Relaxed structures: PdBr2

Superlattices of PdBr2 and PdCl2 were built with (100) interfaces. Each has n planes of Br and then n of Cl, and n was varied. Each stands free: its atoms and lattice relaxed, so the two kinds of layer share one in-plane lattice. The two pure crystals are given unstrained, in the same structure.

PdBr2 (C2/c), relaxed in rev-vdW-DF2 (Quantum ESPRESSO):
{"group": "C2/c", "cell": {"a": 12.759, "b": 3.981, "c": 6.578, "beta": 101.41}, "sites": [["Br", "8f", 0.134, 0.3136, 0.3016], ["Pd", "4b", 0, 0.5, 0]]}

PdCl2 (C2/c), relaxed in rev-vdW-DF2 (Quantum ESPRESSO):
{"group": "C2/c", "cell": {"a": 12.078, "b": 3.72, "c": 6.411, "beta": 102.56}, "sites": [["Cl", "8f", 0.1334, 0.3363, 0.8048], ["Pd", "4b", 0, 0.5, 0]]}
